Relaxed structures: MgVN2

In MgVN2, every Mg atom was replaced by Cu or Zn. Each began in the structure of MgVN2, and the atoms and the lattice relaxed within its symmetry.

MgVN2 (R-3m), relaxed in LDA (VASP):
{"group": "R-3m", "cell": {"a": 2.867, "c": 14.855}, "sites": [["Mg", "3a", 0, 0, 0], ["N", "6c", 0, 0, 0.244], ["V", "3b", 0, 0, 0.5]]}

MgVN2 (R-3m), relaxed in r2SCAN+D3(BJ)-ATM (our DFT code):
{"group": "R-3m", "cell": {"a": 2.895, "c": 14.92}, "sites": [["Mg", "3a", 0, 0, 0], ["N", "6c", 0, 0, 0.2438], ["V", "3b", 0, 0, 0.5]]}

MgVN2 (R-3m), relaxed in TM (VASP):
{"group": "R-3m", "cell": {"a": 2.902, "c": 14.989}, "sites": [["Mg", "3a", 0, 0, 0], ["N", "6c", 0, 0, 0.2445], ["V", "3b", 0, 0, 0.5]]}

MgVN2 (R-3m), relaxed in HSE06 (our DFT code):
{"group": "R-3m", "cell": {"a": 2.881, "c": 14.947}, "sites": [["Mg", "3a", 0, 0, 0], ["N", "6c", 0, 0, 0.2432], ["V", "3b", 0, 0, 0.5]]}

MgVN2 (R-3m), relaxed in BLYP (SIESTA):
{"group": "R-3m", "cell": {"a": 2.962, "c": 15.264}, "sites": [["Mg", "3a", 0, 0, 0], ["N", "6c", 0, 0, 0.2435], ["V", "3b", 0, 0, 0.5]]}

CuVN2 (R-3m), unstable to distortion according to a learned potential, relaxed in PBEsol (our DFT code):
{"group": "R-3m", "cell": {"a": 2.869, "c": 15.0}, "sites": [["Cu", "3a", 0, 0, 0], ["N", "6c", 0, 0, 0.2401], ["V", "3b", 0, 0, 0.5]]}

CuVN2 (R-3m), unstable to distortion according to a learned potential, relaxed in LDA (VASP):
{"group": "R-3m", "cell": {"a": 2.853, "c": 14.821}, "sites": [["Cu", "3a", 0, 0, 0], ["N", "6c", 0, 0, 0.2412], ["V", "3b", 0, 0, 0.5]]}

CuVN2 (R-3m), unstable to distortion according to a learned potential, relaxed in r2SCAN+D3(BJ)-ATM (our DFT code):
{"group": "R-3m", "cell": {"a": 2.883, "c": 15.046}, "sites": [["Cu", "3a", 0, 0, 0], ["N", "6c", 0, 0, 0.2394], ["V", "3b", 0, 0, 0.5]]}

CuVN2 (R-3m), unstable to distortion according to a learned potential, relaxed in TM (VASP):
{"group": "R-3m", "cell": {"a": 2.886, "c": 15.165}, "sites": [["Cu", "3a", 0, 0, 0], ["N", "6c", 0, 0, 0.2399], ["V", "3b", 0, 0, 0.5]]}

CuVN2 (R-3m), unstable to distortion according to a learned potential, relaxed in HSE06 (our DFT code):
{"group": "R-3m", "cell": {"a": 2.864, "c": 15.644}, "sites": [["Cu", "3a", 0, 0, 0], ["N", "6c", 0, 0, 0.2342], ["V", "3b", 0, 0, 0.5]]}

CuVN2 (R-3m), unstable to distortion according to a learned potential, relaxed in BLYP (SIESTA):
{"group": "R-3m", "cell": {"a": 2.947, "c": 15.749}, "sites": [["Cu", "3a", 0, 0, 0], ["N", "6c", 0, 0, 0.2366], ["V", "3b", 0, 0, 0.5]]}

ZnVN2 (R-3m), unstable to distortion according to a learned potential, relaxed in PBEsol (our DFT code):
{"group": "R-3m", "cell": {"a": 2.876, "c": 15.253}, "sites": [["N", "6c", 0, 0, 0.2424], ["V", "3b", 0, 0, 0.5], ["Zn", "3a", 0, 0, 0]]}

ZnVN2 (R-3m), unstable to distortion according to a learned potential, relaxed in LDA (VASP):
{"group": "R-3m", "cell": {"a": 2.858, "c": 15.146}, "sites": [["N", "6c", 0, 0, 0.2429], ["V", "3b", 0, 0, 0.5], ["Zn", "3a", 0, 0, 0]]}

ZnVN2 (R-3m), unstable to distortion according to a learned potential, relaxed in r2SCAN+D3(BJ)-ATM (our DFT code):
{"group": "R-3m", "cell": {"a": 2.894, "c": 15.171}, "sites": [["N", "6c", 0, 0, 0.2425], ["V", "3b", 0, 0, 0.5], ["Zn", "3a", 0, 0, 0]]}

ZnVN2 (R-3m), unstable to distortion according to a learned potential, relaxed in TM (VASP):
{"group": "R-3m", "cell": {"a": 2.896, "c": 15.341}, "sites": [["N", "6c", 0, 0, 0.2427], ["V", "3b", 0, 0, 0.5], ["Zn", "3a", 0, 0, 0]]}

ZnVN2 (R-3m), unstable to distortion according to a learned potential, relaxed in HSE06 (our DFT code):
{"group": "R-3m", "cell": {"a": 2.881, "c": 15.251}, "sites": [["N", "6c", 0, 0, 0.2415], ["V", "3b", 0, 0, 0.5], ["Zn", "3a", 0, 0, 0]]}

ZnVN2 (R-3m), unstable to distortion according to a learned potential, relaxed in BLYP (SIESTA):
{"group": "R-3m", "cell": {"a": 2.962, "c": 15.587}, "sites": [["N", "6c", 0, 0, 0.2416], ["V", "3b", 0, 0, 0.5], ["Zn", "3a", 0, 0, 0]]}

ZnVN2 (R-3m), held on the lattice of MgVN2, relaxed in r2SCAN (our DFT code):
{"group": "R-3m", "cell": {"a": 2.903, "c": 14.958}, "sites": [["N", "6c", 0, 0, 0.2429], ["V", "3b", 0, 0, 0.5], ["Zn", "3a", 0, 0, 0]]}

ZnVN2 (R-3m), held on the lattice of MgVN2, relaxed in PBEsol (our DFT code):
{"group": "R-3m", "cell": {"a": 2.887, "c": 14.971}, "sites": [["N", "6c", 0, 0, 0.2429], ["V", "3b", 0, 0, 0.5], ["Zn", "3a", 0, 0, 0]]}

ZnVN2 (R-3m), held on the lattice of MgVN2, relaxed in LDA (VASP):
{"group": "R-3m", "cell": {"a": 2.867, "c": 14.855}, "sites": [["N", "6c", 0, 0, 0.2434], ["V", "3b", 0, 0, 0.5], ["Zn", "3a", 0, 0, 0]]}

ZnVN2 (R-3m), held on the lattice of MgVN2, relaxed in r2SCAN+D3(BJ)-ATM (our DFT code):
{"group": "R-3m", "cell": {"a": 2.895, "c": 14.92}, "sites": [["N", "6c", 0, 0, 0.243], ["V", "3b", 0, 0, 0.5], ["Zn", "3a", 0, 0, 0]]}

ZnVN2 (R-3m), held on the lattice of MgVN2, relaxed in TM (VASP):
{"group": "R-3m", "cell": {"a": 2.902, "c": 14.989}, "sites": [["N", "6c", 0, 0, 0.2433], ["V", "3b", 0, 0, 0.5], ["Zn", "3a", 0, 0, 0]]}

ZnVN2 (R-3m), held on the lattice of MgVN2, relaxed in HSE06 (our DFT code):
{"group": "R-3m", "cell": {"a": 2.881, "c": 14.948}, "sites": [["N", "6c", 0, 0, 0.2421], ["V", "3b", 0, 0, 0.5], ["Zn", "3a", 0, 0, 0]]}

ZnVN2 (R-3m), held on the lattice of MgVN2, relaxed in BLYP (SIESTA):
{"group": "R-3m", "cell": {"a": 2.962, "c": 15.264}, "sites": [["N", "6c", 0, 0, 0.2423], ["V", "3b", 0, 0, 0.5], ["Zn", "3a", 0, 0, 0]]}
